Relaxed structures: Pb4SnS4Se

Films of Pb4SnS4Se with (100) faces were cut to different thicknesses. Each has the bulk's composition, and bare surfaces. The in-plane lattice was held at the bulk's, and all atoms relaxed.

The (100) surface of Pb4SnS4Se (I4mm), 4.3 Å film, relaxed in PBE (Quantum ESPRESSO):
20
Lattice="30.3481 0 0 0 4.2578 0 0 0 15.1302" pbc="T T F"
Pb 27.385 2.129 6.344
Pb 21.038 2.129 6.386
Se 24.4 2.129 6.442
Pb 2.952 2.129 6.64
Sn 14.984 2.129 6.559
Pb 8.982 2.129 6.83
S 18.252 2.129 6.793
S 0.11 2.129 6.966
S 6.146 2.129 7.043
S 12.318 2.129 7.074
S 21.32 0 8.088
S 27.492 0 8.056
S 15.284 0 8.164
S 3.078 0 8.337
Pb 24.156 0 8.3
Pb 18.126 0 8.49
Sn 30.158 0 8.571
Pb 5.863 0 8.744
Se 9.226 0 8.688
Pb 12.211 0 8.786

The (100) surface of Pb4SnS4Se (I4mm), 6.4 Å film, relaxed in PBE (Quantum ESPRESSO):
30
Lattice="30.3481 0 0 0 4.2578 0 0 0 17.2604" pbc="T T F"
Pb 8.748 2.129 6.534
Se 24.532 2.129 6.483
Pb 2.767 2.129 6.622
S 6.223 2.129 6.622
S 12.494 2.129 6.638
S 18.471 2.129 6.639
Pb 20.999 2.129 6.629
Pb 27.186 2.129 6.638
S 0.231 2.129 6.734
Sn 14.927 2.129 6.692
Sn -0.001 0 8.63
S 2.992 0 8.63
Pb 5.957 0 8.63
Se 9.099 0 8.63
Pb 12.189 0 8.63
S 15.172 0 8.63
Pb 18.198 0 8.63
S 21.272 0 8.63
Pb 24.259 0 8.63
S 27.405 0 8.63
S 0.231 2.129 10.527
Pb 2.767 2.129 10.638
S 6.223 2.129 10.639
S 12.494 2.129 10.622
Sn 14.927 2.129 10.569
S 18.471 2.129 10.621
Pb 20.999 2.129 10.631
Pb 27.186 2.129 10.623
Pb 8.748 2.129 10.727
Se 24.532 2.129 10.778

The (100) surface of Pb4SnS4Se (I4mm), 8.5 Å film, relaxed in PBE (Quantum ESPRESSO):
40
Lattice="30.3481 0 0 0 4.2578 0 0 0 19.3906" pbc="T T F"
Se 24.447 2.129 6.131
Pb 27.346 2.129 6.249
Pb 20.977 2.129 6.28
Sn 14.859 2.129 6.453
S 18.255 2.129 6.547
Pb 2.989 2.129 6.648
Pb 8.913 2.129 6.735
S 0.175 2.129 6.83
S 6.15 2.129 6.946
S 12.258 2.129 6.927
S 21.321 0 8.022
Pb 24.243 0 8.046
S 27.484 0 8.009
S 15.227 0 8.082
Pb 18.101 0 8.295
S 3.065 0 8.392
Sn 30.289 0 8.455
Se 9.189 0 8.626
Pb 5.97 0 8.727
Pb 12.225 0 8.702
Pb 21.144 2.129 10.664
Pb 27.399 2.129 10.689
Se 24.363 2.129 10.765
Sn 15.115 2.129 10.935
S 18.239 2.129 10.999
Pb 2.926 2.129 11.095
S 0.052 2.129 11.308
Pb 9.069 2.129 11.345
S 6.146 2.129 11.369
S 12.309 2.129 11.381
S 21.324 0 12.445
S 27.432 0 12.464
S 15.349 0 12.561
Pb 18.163 0 12.743
Pb 24.087 0 12.656
S 3.081 0 12.843
Sn 30.034 0 12.937
Pb 5.803 0 13.111
Pb 12.172 0 13.142
Se 9.272 0 13.26
